Relaxed structures: YMn2B2

In YMn2B2, every B atom was replaced by C, Al, P or Ga. Each began in the structure of YMn2B2, and the atoms and the lattice relaxed within its symmetry.

YMn2B2 (I4/mmm), spin-polarized, relaxed in LDA (GPAW):
{"group": "I4/mmm", "cell": {"a": 3.397, "c": 9.717}, "sites": [["B", "4e", 0, 0, 0.3758], ["Mn", "4d", 0, 0.5, 0.25], ["Y", "2a", 0, 0, 0]]}

YMn2B2 (I4/mmm), spin-polarized, relaxed in SCAN+rVV10 (VASP) (doubtful):
{"group": "I4/mmm", "cell": {"a": 3.575, "c": 9.855}, "sites": [["B", "4e", 0, 0, 0.359], ["Mn", "4d", 0, 0.5, 0.25], ["Y", "2a", 0, 0, 0]]}

YMn2C2 (I4/mmm), spin-polarized, relaxed in r2SCAN (GPAW) (doubtful):
{"group": "I4/mmm", "cell": {"a": 3.393, "c": 10.23}, "sites": [["C", "4e", 0, 0, 0.3523], ["Mn", "4d", 0, 0.5, 0.25], ["Y", "2a", 0, 0, 0]]}

YMn2Al2 (I4/mmm), spin-polarized, not the ground state, relaxed in r2SCAN (GPAW) (doubtful):
{"group": "I4/mmm", "cell": {"a": 4.086, "c": 11.588}, "sites": [["Al", "4e", 0, 0, 0.3896], ["Mn", "4d", 0, 0.5, 0.25], ["Y", "2a", 0, 0, 0]]}

YMn2P2 (I4/mmm), spin-polarized, relaxed in r2SCAN (GPAW) (doubtful):
{"group": "I4/mmm", "cell": {"a": 3.796, "c": 10.298}, "sites": [["Mn", "4d", 0, 0.5, 0.25], ["P", "4e", 0, 0, 0.3839], ["Y", "2a", 0, 0, 0]]}

YMn2Ga2 (I4/mmm), spin-polarized, not the ground state, relaxed in LDA (GPAW):
{"group": "I4/mmm", "cell": {"a": 3.814, "c": 10.932}, "sites": [["Ga", "4e", 0, 0, 0.3846], ["Mn", "4d", 0, 0.5, 0.25], ["Y", "2a", 0, 0, 0]]}

YMn2Ga2 (I4/mmm), spin-polarized, not the ground state, relaxed in SCAN+rVV10 (VASP) (doubtful):
{"group": "I4/mmm", "cell": {"a": 4.056, "c": 11.065}, "sites": [["Ga", "4e", 0, 0, 0.389], ["Mn", "4d", 0, 0.5, 0.25], ["Y", "2a", 0, 0, 0]]}

YMn2C2 (I4/mmm), held on the lattice of YMn2B2, spin-polarized, relaxed in PBEsol (VASP):
{"group": "I4/mmm", "cell": {"a": 3.429, "c": 9.791}, "sites": [["C", "4e", 0, 0, 0.3433], ["Mn", "4d", 0, 0.5, 0.25], ["Y", "2a", 0, 0, 0]]}

YMn2C2 (I4/mmm), held on the lattice of YMn2B2, spin-polarized, relaxed in r2SCAN (GPAW) (doubtful):
{"group": "I4/mmm", "cell": {"a": 3.594, "c": 9.955}, "sites": [["C", "4e", 0, 0, 0.333], ["Mn", "4d", 0, 0.5, 0.25], ["Y", "2a", 0, 0, 0]]}
